Relaxed structures: Au3Ag7

In Au3Ag7, one Au atom in 9 (next to 10 Ag and 2 Au) was replaced by Ni, In or Pt. All runs used one cell of 30 atoms, in which the atoms and the lattice relaxed.

Au3Ag7 (P-1), relaxed in r2SCAN:
{"group": "P-1", "cell": {"a": 4.142, "b": 5.783, "c": 7.647, "alpha": 79.64, "beta": 74.48, "gamma": 89.91}, "sites": [["Ag", "1a", 0, 0, 0], ["Ag", "2i", 0.1999, 0.5998, 0.5999], ["Ag", "2i", 0.4002, 0.2004, 0.2], ["Ag", "2i", 0.4003, 0.7002, 0.1996], ["Au", "1c", 0, 0.5, 0], ["Au", "2i", 0.1994, 0.1007, 0.6008]]}

Au3Ag7 (P-1), relaxed in PBEsol:
{"group": "P-1", "cell": {"a": 4.089, "b": 5.721, "c": 7.558, "alpha": 79.54, "beta": 74.47, "gamma": 89.89}, "sites": [["Ag", "1a", 0, 0, 0], ["Ag", "2i", 0.1999, 0.5997, 0.5999], ["Ag", "2i", 0.4002, 0.2005, 0.1999], ["Ag", "2i", 0.4002, 0.7002, 0.1998], ["Au", "1c", 0, 0.5, 0], ["Au", "2i", 0.1995, 0.1002, 0.6007]]}

Au3Ag7 (P-1), relaxed in HSE06:
{"group": "P-1", "cell": {"a": 4.165, "b": 5.811, "c": 7.688, "alpha": 79.66, "beta": 74.5, "gamma": 89.88}, "sites": [["Ag", "1a", 0, 0, 0], ["Ag", "2i", 0.1999, 0.6, 0.5998], ["Ag", "2i", 0.4001, 0.2005, 0.2004], ["Ag", "2i", 0.4002, 0.7004, 0.1998], ["Au", "1c", 0, 0.5, 0], ["Au", "2i", 0.1996, 0.0999, 0.6002]]}

Ni substituting for Au (next to 10 Ag and 2 Au) in Au3Ag7 (P-1), 1 in 9, relaxed in r2SCAN:
30
Lattice="1.1384 -4.1129 -5.658 -7.3533 2.0349 -0.0639 1.1683 8.2049 -5.6369" pbc="T T T"
Ag -3.89 4.13 -9.676
Ag -1.119 4.138 -9.075
Au -5.624 2.025 -8.538
Au 1.729 4.112 -8.458
Ag -2.781 6.153 -7.998
Ag -2.802 2.029 -7.948
Ag 0.015 2.038 -7.351
Ag 0.032 6.171 -7.326
Ag -4.491 -0.071 -6.814
Ag -4.5 4.091 -6.839
Ag -4.469 8.224 -6.802
Au -1.722 -0.086 -6.219
Au -1.666 4.102 -6.24
Au -1.693 8.255 -6.2
Ag -6.158 -2.074 -5.707
Ag 1.142 -0.026 -5.659
Ag 1.157 4.114 -5.636
Ni -3.339 -2.072 -5.168
Au -3.389 2.035 -5.115
Au -3.372 6.144 -5.117
Ag -0.592 -2.07 -4.533
Ag -0.559 2.027 -4.537
Ag -0.539 6.175 -4.513
Ag -5.056 -0.06 -4.036
Ag -5.081 4.082 -4.004
Ag -2.278 -0.05 -3.432
Ag -2.244 4.091 -3.395
Au 0.572 -0.021 -2.838
Ag -3.961 2.024 -2.278
Ag -1.113 2.024 -1.708

Ni substituting for Au (next to 10 Ag and 2 Au) in Au3Ag7 (P-1), 1 in 9, relaxed in PBEsol:
30
Lattice="1.1253 -4.0662 -5.5925 -7.2674 2.0161 -0.0661 1.1478 8.1125 -5.5736" pbc="T T T"
Ag -3.853 4.082 -9.565
Ag -1.111 4.089 -8.972
Au -5.562 2.006 -8.444
Au 1.702 4.067 -8.363
Ag -2.773 2.009 -7.861
Ag -2.757 6.085 -7.903
Ag 0.012 2.017 -7.268
Ag 0.027 6.1 -7.246
Ag -4.453 4.048 -6.764
Ag -4.441 -0.062 -6.741
Ag -4.425 8.133 -6.728
Au -1.651 4.056 -6.168
Au -1.699 -0.074 -6.15
Au -1.675 8.155 -6.134
Ag -6.092 -2.045 -5.644
Ag 1.127 -0.025 -5.594
Ag -6.127 6.083 -5.638
Ni -3.31 -2.045 -5.104
Au -3.351 2.014 -5.062
Au -3.336 6.078 -5.064
Ag -0.584 -2.045 -4.484
Ag -0.552 2.007 -4.485
Ag -0.536 6.105 -4.462
Ag -5 -0.051 -3.988
Ag -5.022 4.038 -3.96
Ag -2.251 -0.044 -3.393
Ag -2.221 4.045 -3.359
Au 0.565 -0.02 -2.805
Ag -3.914 2.005 -2.252
Ag -1.102 2.005 -1.69

Ni substituting for Au (next to 10 Ag and 2 Au) in Au3Ag7 (P-1), 1 in 9, relaxed in HSE06:
30
Lattice="1.147 -4.134 -5.6916 -7.3955 2.0415 -0.0587 1.1829 8.2446 -5.6674" pbc="T T T"
Ag -3.908 4.143 -9.723
Ag -1.117 4.154 -9.125
Au -5.652 2.028 -8.582
Au 1.748 4.131 -8.509
Ag -2.813 2.035 -7.99
Ag -2.792 6.18 -8.029
Ag 0.022 2.049 -7.392
Ag 0.04 6.196 -7.37
Ag -4.51 -0.074 -6.85
Ag -4.516 4.108 -6.872
Ag -4.486 8.26 -6.835
Au -1.725 -0.081 -6.254
Au -1.674 4.12 -6.268
Au -1.698 8.287 -6.231
Ag -6.199 -2.088 -5.736
Ag 1.154 -0.027 -5.692
Ag -6.225 6.174 -5.726
Ni -3.356 -2.084 -5.196
Au -3.398 2.039 -5.148
Au -3.381 6.174 -5.142
Ag -0.596 -2.081 -4.562
Ag -0.558 2.037 -4.56
Ag -0.54 6.203 -4.537
Ag -5.083 -0.059 -4.053
Ag -5.103 4.097 -4.022
Ag -2.287 -0.049 -3.453
Ag -2.253 4.108 -3.415
Au 0.579 -0.021 -2.851
Ag -3.979 2.031 -2.285
Ag -1.121 2.034 -1.715

In substituting for Au (next to 10 Ag and 2 Au) in Au3Ag7 (P-1), 1 in 9, relaxed in r2SCAN:
30
Lattice="1.1368 -4.1264 -5.7119 -7.383 2.0497 -0.0784 1.1624 8.2637 -5.7146" pbc="T T T"
Ag -3.965 4.098 -9.779
Ag -1.103 4.107 -9.156
Au -5.648 6.165 -8.652
Au 1.712 0.008 -8.569
Ag -2.823 2.059 -8.047
Ag -2.804 6.181 -8.043
Ag 0.021 2.058 -7.435
Ag 0.03 6.186 -7.438
Ag -4.555 0.011 -6.932
Ag -4.524 4.116 -6.922
Ag -4.533 8.232 -6.946
Au -1.695 0.002 -6.314
Au -1.682 4.12 -6.319
Au -1.682 8.26 -6.32
Ag -6.239 2.068 -5.781
Ag 1.149 4.125 -5.721
Ag 1.152 8.259 -5.723
In -3.383 -2.071 -5.202
Au -3.406 2.067 -5.186
Au -3.396 6.184 -5.188
Ag -0.532 -2.061 -4.557
Ag -0.562 2.071 -4.578
Ag -0.551 6.19 -4.592
Ag -5.11 0.004 -4.06
Ag -5.107 4.134 -4.069
Ag -2.262 4.134 -3.46
Ag -2.26 0.008 -3.431
Au 0.569 0.019 -2.851
Ag -3.971 2.071 -2.365
Ag -1.135 2.082 -1.717

In substituting for Au (next to 10 Ag and 2 Au) in Au3Ag7 (P-1), 1 in 9, relaxed in PBEsol:
30
Lattice="1.1332 -4.075 -5.6471 -7.3005 2.033 -0.0721 1.1421 8.1555 -5.6492" pbc="T T T"
Ag -3.916 4.05 -9.661
Ag -1.09 4.056 -9.052
Au -5.586 6.093 -8.552
Ag -2.787 2.036 -7.953
Ag -2.777 6.104 -7.946
Ag 0.024 2.034 -7.352
Ag 0.027 6.104 -7.357
Ag -4.485 8.134 -6.861
Ag -4.496 0.018 -6.847
Ag -4.474 4.069 -6.839
Au -1.668 0.011 -6.24
Au -1.665 4.068 -6.243
Au -1.666 8.151 -6.247
Ag -6.165 2.048 -5.709
Ag 1.136 4.07 -5.656
Ag 1.131 8.151 -5.656
In -3.347 -2.041 -5.135
Au -3.364 2.043 -5.126
Au -3.36 6.109 -5.129
Ag -0.524 -2.034 -4.51
Ag -0.552 2.045 -4.523
Ag -0.548 6.108 -4.539
Ag -5.048 0.011 -4.006
Ag -5.047 4.086 -4.016
Ag -2.233 0.012 -3.394
Ag -2.24 4.083 -3.418
Au 0.564 0.018 -2.817
Au 0.564 4.08 -2.825
Ag -3.925 2.048 -2.328
Ag -1.124 2.057 -1.696

In substituting for Au (next to 10 Ag and 2 Au) in Au3Ag7 (P-1), 1 in 9, relaxed in HSE06:
30
Lattice="1.1415 -4.1504 -5.7402 -7.4187 2.0605 -0.0789 1.1707 8.3173 -5.7462" pbc="T T T"
Ag -3.982 4.123 -9.83
Ag -1.106 4.134 -9.206
Au -5.674 6.204 -8.699
Ag -2.835 2.073 -8.086
Ag -2.816 6.221 -8.082
Ag 0.02 2.073 -7.474
Ag 0.031 6.225 -7.479
Ag -4.574 0.013 -6.969
Ag -4.542 4.143 -6.959
Ag -4.549 8.284 -6.985
Au -1.692 8.311 -6.352
Au -1.707 0.006 -6.342
Au -1.694 4.146 -6.348
Ag -6.268 2.08 -5.81
Ag 1.156 4.152 -5.752
Ag 1.159 8.312 -5.755
In -3.396 -2.083 -5.231
Au -3.417 2.081 -5.217
Au -3.406 6.223 -5.221
Ag -0.538 -2.072 -4.579
Ag -0.566 2.085 -4.6
Ag -0.554 6.228 -4.617
Ag -5.133 0.005 -4.08
Ag -5.128 4.16 -4.091
Ag -2.27 0.01 -3.45
Ag -2.273 4.159 -3.481
Au 0.572 0.021 -2.865
Au 0.579 4.161 -2.873
Ag -3.991 2.084 -2.375
Ag -1.143 2.097 -1.725

Pt substituting for Au (next to 10 Ag and 2 Au) in Au3Ag7 (P-1), 1 in 9, relaxed in r2SCAN:
30
Lattice="1.1465 -4.1289 -5.6714 -7.3699 2.0416 -0.056 1.177 8.2313 -5.6461" pbc="T T T"
Ag -3.913 4.114 -9.676
Ag -1.101 4.119 -9.08
Au -5.626 2.029 -8.549
Au 1.735 4.119 -8.47
Ag -2.8 2.035 -7.961
Ag -2.787 6.163 -7.976
Ag 0.026 2.042 -7.366
Ag 0.043 6.18 -7.347
Ag -4.504 -0.045 -6.836
Ag -4.503 4.099 -6.842
Ag -4.48 8.23 -6.818
Au -1.685 -0.044 -6.25
Au -1.659 4.109 -6.248
Au -1.655 8.243 -6.228
Ag -6.2 -2.085 -5.721
Ag 1.155 -0.017 -5.671
Ag -6.203 6.16 -5.704
Pt -3.381 -2.08 -5.146
Au -3.39 2.048 -5.118
Au -3.374 6.155 -5.121
Ag -0.568 -2.076 -4.545
Ag -0.551 2.042 -4.541
Ag -0.535 6.182 -4.52
Ag -5.086 -0.039 -4.025
Ag -5.087 4.097 -4.005
Ag -2.269 -0.029 -3.43
Ag -2.243 4.107 -3.404
Au 0.577 -0.017 -2.847
Ag -3.961 2.037 -2.292
Ag -1.113 2.038 -1.716

Pt substituting for Au (next to 10 Ag and 2 Au) in Au3Ag7 (P-1), 1 in 9, relaxed in PBEsol:
30
Lattice="1.1311 -4.0791 -5.6047 -7.2869 2.0223 -0.0624 1.1533 8.1355 -5.5838" pbc="T T T"
Ag -3.88 4.067 -9.57
Ag -1.098 4.072 -8.978
Au -5.572 2.011 -8.458
Au 1.708 4.071 -8.376
Ag -2.776 2.016 -7.875
Ag -2.766 6.094 -7.887
Ag 0.02 2.022 -7.284
Ag 0.032 6.107 -7.268
Ag -4.46 -0.037 -6.765
Ag -4.46 4.055 -6.77
Ag -4.443 8.136 -6.75
Au -1.671 -0.036 -6.178
Au -1.649 4.062 -6.177
Au -1.648 8.146 -6.161
Ag -6.137 -2.054 -5.662
Ag 1.137 -0.016 -5.604
Ag -6.141 6.093 -5.647
Pt -3.347 -2.051 -5.09
Au -3.355 2.026 -5.069
Au -3.343 6.088 -5.071
Ag -0.561 -2.049 -4.492
Ag -0.547 2.021 -4.489
Ag -0.536 6.109 -4.471
Ag -5.031 -0.031 -3.982
Ag -5.033 4.053 -3.966
Ag -2.245 -0.024 -3.39
Ag -2.224 4.061 -3.369
Au 0.568 -0.014 -2.811
Ag -3.918 2.018 -2.272
Ag -1.105 2.019 -1.697

Pt substituting for Au (next to 10 Ag and 2 Au) in Au3Ag7 (P-1), 1 in 9, relaxed in HSE06:
30
Lattice="1.1497 -4.1475 -5.704 -7.4087 2.0478 -0.0578 1.1855 8.269 -5.6779" pbc="T T T"
Ag -3.932 4.133 -9.733
Ag -1.108 4.139 -9.134
Au -5.657 2.035 -8.599
Au 1.745 4.139 -8.518
Ag -2.816 2.043 -8.007
Ag -2.801 6.19 -8.022
Ag 0.025 2.052 -7.408
Ag 0.042 6.208 -7.389
Ag -4.526 -0.049 -6.876
Ag -4.524 4.116 -6.882
Ag -4.499 8.266 -6.857
Au -1.701 -0.047 -6.282
Au -1.674 4.127 -6.279
Au -1.669 8.279 -6.258
Ag -6.235 -2.097 -5.755
Ag 1.161 -0.017 -5.703
Ag -6.235 6.186 -5.738
Pt -3.398 -2.091 -5.18
Au -3.402 2.054 -5.154
Au -3.385 6.182 -5.155
Ag -0.578 -2.086 -4.571
Ag -0.556 2.05 -4.566
Ag -0.539 6.209 -4.545
Ag -5.112 -0.041 -4.051
Ag -5.111 4.113 -4.03
Ag -2.283 -0.031 -3.453
Ag -2.254 4.124 -3.425
Au 0.581 -0.017 -2.862
Ag -3.981 2.044 -2.303
Ag -1.121 2.046 -1.724
